Crystal record: Ba2Ni3 (P-3m1)

This crystal was built from Sr2Ni3 (P-3m1) by replacing Sr by Ba.

How was it computed?
Structure relaxed by r2SCAN in our DFT code. Relaxed separately: the hybrid HSE06 (our DFT code) and PBEsol (our DFT code).

Computing times, on virtual CPUs of a shared AMD EPYC server
Method | k-points | One run
r2SCAN (our DFT code) | 10×10×4 | 53 s on 1 CPU
r2SCAN (VASP) | 10×10×4 | not given
PBEsol (our DFT code) | 10×10×4 | 30 s on 1 CPU
MS2 (GPAW) | 10×10×4 | not given
OFR2 (VASP) | 10×10×4 | not given
HSE06 (our DFT code) | 8×8×3 | 34 s on 4 CPUs
RPA@r2SCAN (VASP) | n/a | not given
One run is the wall time to compute the 5-atom cell from scratch, at fixed geometry with those k-points, plus any analysis of its bands, orbitals and charges, which differs between methods. The RPA's time for a cell covers about twenty starts of its program, on the primitive cell and several k-meshes, which count as one run.

The properties listed below are for a state with no moment on Ni. HSE06 tends to make a metal's bands too wide and its moments too large, so a GGA is often nearer to measurement. The density of states is a broadened average over interpolated bands, and can be 20% or more from the value at the Fermi level itself.

Where are the atoms?
data_Ba2Ni3
_symmetry_space_group_name_H-M 'P-3m1'
_symmetry_Int_Tables_number 164
_cell_length_a 4.166
_cell_length_b 4.166
_cell_length_c 9.253
_cell_angle_alpha 90
_cell_angle_beta 90
_cell_angle_gamma 120
loop_
_atom_site_label
_atom_site_fract_x
_atom_site_fract_y
_atom_site_fract_z
Ni1 0 0 0
Ni2 0.6667 0.3333 0.0289
Ba1 0.3333 0.6667 0.2651

What is known of its stability?
At 0 K, r2SCAN finds no imaginary vibration at the zone centre, though the machine-learned potential PET-OMat-S finds almost no stiffness against one strain. The RPA's numerical error is about 5 meV per atom in a crystal with a clear gap and 15 in one without, or at times three times that, so it doesn't resolve smaller differences. Its formation energies count from magnetic elements whose own energies can be 0.1 to 0.2 eV per atom off. In RPA@r2SCAN (VASP), at the r2SCAN geometry, this crystal's formation energy from the elements is 0.016 eV/atom.

What does the calculation predict?
Property | Method and value
Formation energy (eV/atom) | r2SCAN gives −0.015, HSE06 gives 0.014, PBEsol gives −0.056
Volume per atom (Å³) | r2SCAN gives 27.82, HSE06 gives 27.93, PBEsol gives 26.68
Bulk modulus (GPa) | HSE06 gives 29, PBEsol gives 31
Density of states at E_F (states/eV per atom) | r2SCAN gives 0.90, HSE06 gives 0.65, PBEsol gives 1.01
Shear modulus (GPa) | PBEsol gives 12
Highest phonon at Γ (cm⁻¹) | r2SCAN gives 237, PBEsol gives 248

It has no band gap in r2SCAN, and the states at the Fermi level are mainly Ni d. It has none in HSE06 either. With 14×14×6 k-points in place of 10×10×4, r2SCAN gives a density of states at E_F of 0.82 states/eV per atom.